Crystal record: OsPb (P213)

OsPb was derived from FeSi (P213) by replacing Fe by Os, then replacing Si by Pb.

PBEsol: plane-wave DFT (GPAW), gave the structure
HSE06: hybrid DFT (VASP), at the PBEsol geometry
PET-MAD-S 1.6: machine-learned potential, relaxed for itself

Computing times, on virtual CPUs of a shared Intel Xeon (Granite Rapids) server
Method | k-points | One run
PBEsol (GPAW) | 5×5×5 | 69 s on 2 CPUs
r2SCAN (our DFT code) | 5×5×5 | not given
HSE06 (VASP) | 3×3×3 | not given
PET-MAD-S 1.6 | n/a | under 1 s on 1 CPU
One run is the wall time to compute the 8-atom cell from scratch, at fixed geometry with those k-points, plus any analysis of its bands, orbitals and charges, which differs between methods.

A machine-learned potential finds that this structure, once disturbed, distorts and gains at least 277 meV per atom. The HSE06 k-mesh misses a band edge, which was reached by a step of 0.20 eV along the PBEsol bands. Spin-orbit coupling is left out of the properties listed below, though the crystal holds Os and Pb.

The crystal is cubic (P213). Its primitive cell in JSON:
{"lattice_angstrom": [[5.2984, 0.0, 0.0], [0.0, 5.2984, 0.0], [0.0, 0.0, 5.2984]], "species": ["Pb", "Pb", "Pb", "Pb", "Os", "Os", "Os", "Os"], "fractional": [[0.1613, 0.3387, 0.6613], [0.3387, 0.6613, 0.1613], [0.6613, 0.1613, 0.3387], [0.8387, 0.8387, 0.8387], [0.8622, 0.6378, 0.3622], [0.6378, 0.3622, 0.8622], [0.3622, 0.8622, 0.6378], [0.1378, 0.1378, 0.1378]]}

Band gap (eV): PBEsol gives 0.06, HSE06 gives 0.46
Formation energy (eV/atom): PBEsol gives 1.071, PET-MAD-S 1.6 gives 1.131
Volume per atom (Å³): PBEsol gives 18.59, PET-MAD-S 1.6 gives 18.94
Bulk modulus (GPa): PBEsol gives 160, PET-MAD-S 1.6 gives 132

At 0 K, PBEsol finds no imaginary vibration at the zone centre, though local-orbital PBE in the program SIESTA finds almost no stiffness against one strain. In PBEsol it is unstable against its elements.